Relaxed structures: Ti4C3N

Films of Ti4C3N with (11-20) faces were cut to different thicknesses. Each has the bulk's composition, and bare surfaces. Indices refer to the conventional cell of the ordered crystal (R-3m). On the cubic axes of the simpler crystal in which C and N aren't told apart, (11-20) is of the type {110}. The in-plane lattice was held at the bulk's, and all atoms relaxed.

The (11-20) surface of Ti4C3N (R-3m), 4.5 Å film, relaxed in PBEsol (Quantum ESPRESSO):
24
Lattice="10.0088 -0.0002 0 -0.9124 5.1542 0 0 0 16.0232" pbc="T T F"
C 5.004 0 6.473
C 2.249 1.219 6.47
C 6.848 3.935 6.47
Ti 8.687 0.709 6.637
Ti 5.913 1.954 6.601
N -0.456 2.577 6.582
Ti 3.184 3.2 6.601
Ti 0.41 4.445 6.637
N 0 0 8.012
Ti 3.632 0.617 8.012
C 7.288 1.322 8.012
Ti 0.925 1.902 8.012
C 4.548 2.577 8.012
Ti 8.171 3.252 8.012
C 1.809 3.832 8.012
Ti 5.464 4.537 8.012
Ti 8.687 0.709 9.386
Ti 5.913 1.954 9.423
N -0.456 2.577 9.442
Ti 3.184 3.2 9.423
Ti 0.41 4.445 9.386
C 5.004 0 9.55
C 2.249 1.219 9.553
C 6.848 3.935 9.553

The (11-20) surface of Ti4C3N (R-3m), 6.0 Å film, relaxed in PBEsol (Quantum ESPRESSO):
32
Lattice="10.0088 -0.0002 0 -0.9124 5.1542 0 0 0 17.5348" pbc="T T F"
C 5.004 0 6.538
C 2.206 1.246 6.516
C 6.891 3.908 6.516
Ti 5.904 1.932 6.64
N -0.456 2.577 6.624
Ti 3.192 3.222 6.64
Ti 8.67 0.667 6.687
Ti 0.427 4.487 6.687
Ti 3.638 0.631 7.92
Ti 0.923 1.917 7.895
Ti 8.173 3.237 7.895
Ti 5.458 4.523 7.92
N 0 0 7.966
C 7.288 1.299 7.953
C 4.548 2.577 7.954
C 1.808 3.855 7.953
C 5.004 0 9.581
Ti 8.63 0.66 9.639
C 2.264 1.278 9.582
Ti 5.914 1.945 9.615
N -0.456 2.577 9.568
Ti 3.182 3.209 9.615
C 6.832 3.876 9.582
Ti 0.467 4.494 9.639
Ti 0.883 1.91 10.848
Ti 8.214 3.244 10.848
N 0 0 10.91
Ti 3.648 0.645 10.895
Ti 5.448 4.509 10.895
C 7.347 1.33 11.019
C 4.548 2.577 10.997
C 1.749 3.824 11.019

The (11-20) surface of Ti4C3N (R-3m), 7.6 Å film, relaxed in PBEsol (Quantum ESPRESSO):
40
Lattice="10.0088 -0.0002 0 -0.9124 5.1542 0 0 0 19.0464" pbc="T T F"
C 5.004 0 6.479
C 2.197 1.239 6.483
C 6.899 3.915 6.483
Ti 5.914 1.934 6.613
N -0.456 2.577 6.622
Ti 3.183 3.22 6.613
Ti 8.687 0.69 6.675
Ti 0.409 4.464 6.675
C 4.548 2.577 7.947
N 0 0 8.003
Ti 3.642 0.63 7.978
C 7.289 1.305 7.972
Ti 0.936 1.913 7.973
Ti 8.16 3.241 7.973
C 1.807 3.849 7.972
Ti 5.454 4.524 7.978
C 5.004 0 9.523
Ti 8.643 0.662 9.523
C 2.273 1.268 9.523
Ti 5.913 1.945 9.523
N -0.456 2.577 9.523
Ti 3.184 3.209 9.523
C 6.823 3.886 9.523
Ti 0.453 4.492 9.523
N 0 0 11.044
Ti 3.642 0.63 11.068
C 7.289 1.305 11.074
Ti 0.936 1.913 11.073
C 4.548 2.577 11.099
Ti 8.16 3.241 11.073
C 1.807 3.849 11.074
Ti 5.454 4.524 11.068
Ti 8.687 0.69 12.371
Ti 5.914 1.934 12.434
N -0.456 2.577 12.424
Ti 3.183 3.22 12.434
Ti 0.409 4.464 12.371
C 5.004 0 12.567
C 2.197 1.239 12.563
C 6.899 3.915 12.563
